Relaxed structures: MgSiAs2

In MgSiAs2, every As atom was replaced by P or Sb. Each began in the structure of MgSiAs2, and the atoms and the lattice relaxed within its symmetry.

MgSiAs2 (P3m1), relaxed in r2SCAN+D3(BJ) (GPAW):
{"group": "P3m1", "cell": {"a": 4.013, "c": 6.787}, "sites": [["As", "1a", 0, 0, 0.8837], ["As", "1c", "2/3", "1/3", 0.3593], ["Mg", "1a", 0, 0, 0.4877], ["Si", "1c", "2/3", "1/3", 0.0293]]}

MgSiAs2 (P3m1), relaxed in AM05 (SIESTA):
{"group": "P3m1", "cell": {"a": 4.068, "c": 6.844}, "sites": [["As", "1a", 0, 0, 0.8847], ["As", "1c", "2/3", "1/3", 0.3602], ["Mg", "1a", 0, 0, 0.4861], ["Si", "1c", "2/3", "1/3", 0.029]]}

MgSiP2 (P3m1), relaxed in r2SCAN (VASP):
{"group": "P3m1", "cell": {"a": 3.857, "c": 6.597}, "sites": [["Mg", "1a", 0, 0, 0.4906], ["P", "1a", 0, 0, 0.8877], ["P", "1c", "2/3", "1/3", 0.3521], ["Si", "1c", "2/3", "1/3", 0.0297]]}

MgSiP2 (P3m1), relaxed in PBEsol (VASP):
{"group": "P3m1", "cell": {"a": 3.841, "c": 6.617}, "sites": [["Mg", "1a", 0, 0, 0.4938], ["P", "1a", 0, 0, 0.8875], ["P", "1c", "2/3", "1/3", 0.351], ["Si", "1c", "2/3", "1/3", 0.0277]]}

MgSiP2 (P3m1), relaxed in r2SCAN+D3(BJ) (GPAW):
{"group": "P3m1", "cell": {"a": 3.843, "c": 6.58}, "sites": [["Mg", "1a", 0, 0, 0.4915], ["P", "1a", 0, 0, 0.887], ["P", "1c", "2/3", "1/3", 0.3524], ["Si", "1c", "2/3", "1/3", 0.0291]]}

MgSiP2 (P3m1), relaxed in AM05 (SIESTA):
{"group": "P3m1", "cell": {"a": 3.879, "c": 6.634}, "sites": [["Mg", "1a", 0, 0, 0.4919], ["P", "1a", 0, 0, 0.888], ["P", "1c", "2/3", "1/3", 0.3524], ["Si", "1c", "2/3", "1/3", 0.0277]]}

MgSiSb2 (P3m1), unstable to distortion according to a learned potential, relaxed in r2SCAN (VASP):
{"group": "P3m1", "cell": {"a": 4.384, "c": 7.404}, "sites": [["Mg", "1a", 0, 0, 0.49], ["Sb", "1a", 0, 0, 0.8824], ["Sb", "1c", "2/3", "1/3", 0.3632], ["Si", "1c", "2/3", "1/3", 0.0244]]}

MgSiSb2 (P3m1), unstable to distortion according to a learned potential, relaxed in PBEsol (VASP):
{"group": "P3m1", "cell": {"a": 4.347, "c": 7.427}, "sites": [["Mg", "1a", 0, 0, 0.4956], ["Sb", "1a", 0, 0, 0.883], ["Sb", "1c", "2/3", "1/3", 0.3597], ["Si", "1c", "2/3", "1/3", 0.0217]]}

MgSiSb2 (P3m1), unstable to distortion according to a learned potential, relaxed in r2SCAN+D3(BJ) (GPAW):
{"group": "P3m1", "cell": {"a": 4.351, "c": 7.368}, "sites": [["Mg", "1a", 0, 0, 0.4911], ["Sb", "1a", 0, 0, 0.882], ["Sb", "1c", "2/3", "1/3", 0.3622], ["Si", "1c", "2/3", "1/3", 0.0246]]}

MgSiSb2 (P3m1), unstable to distortion according to a learned potential, relaxed in AM05 (SIESTA):
{"group": "P3m1", "cell": {"a": 4.406, "c": 7.43}, "sites": [["Mg", "1a", 0, 0, 0.4915], ["Sb", "1a", 0, 0, 0.8846], ["Sb", "1c", "2/3", "1/3", 0.3616], ["Si", "1c", "2/3", "1/3", 0.0223]]}

MgSiP2 (P3m1), held on the lattice of MgSiAs2, relaxed in r2SCAN (VASP):
{"group": "P3m1", "cell": {"a": 4.033, "c": 6.81}, "sites": [["Mg", "1a", 0, 0, 0.4803], ["P", "1a", 0, 0, 0.8927], ["P", "1c", "2/3", "1/3", 0.353], ["Si", "1c", "2/3", "1/3", 0.0341]]}

MgSiP2 (P3m1), held on the lattice of MgSiAs2, relaxed in PBEsol (VASP):
{"group": "P3m1", "cell": {"a": 4.019, "c": 6.837}, "sites": [["Mg", "1a", 0, 0, 0.4817], ["P", "1a", 0, 0, 0.8928], ["P", "1c", "2/3", "1/3", 0.3523], ["Si", "1c", "2/3", "1/3", 0.0332]]}

MgSiP2 (P3m1), held on the lattice of MgSiAs2, relaxed in r2SCAN+D3(BJ) (GPAW):
{"group": "P3m1", "cell": {"a": 4.013, "c": 6.785}, "sites": [["Mg", "1a", 0, 0, 0.482], ["P", "1a", 0, 0, 0.8915], ["P", "1c", "2/3", "1/3", 0.3532], ["Si", "1c", "2/3", "1/3", 0.0332]]}

MgSiP2 (P3m1), held on the lattice of MgSiAs2, relaxed in AM05 (SIESTA):
{"group": "P3m1", "cell": {"a": 4.068, "c": 6.844}, "sites": [["Mg", "1a", 0, 0, 0.4792], ["P", "1a", 0, 0, 0.8933], ["P", "1c", "2/3", "1/3", 0.3543], ["Si", "1c", "2/3", "1/3", 0.0332]]}
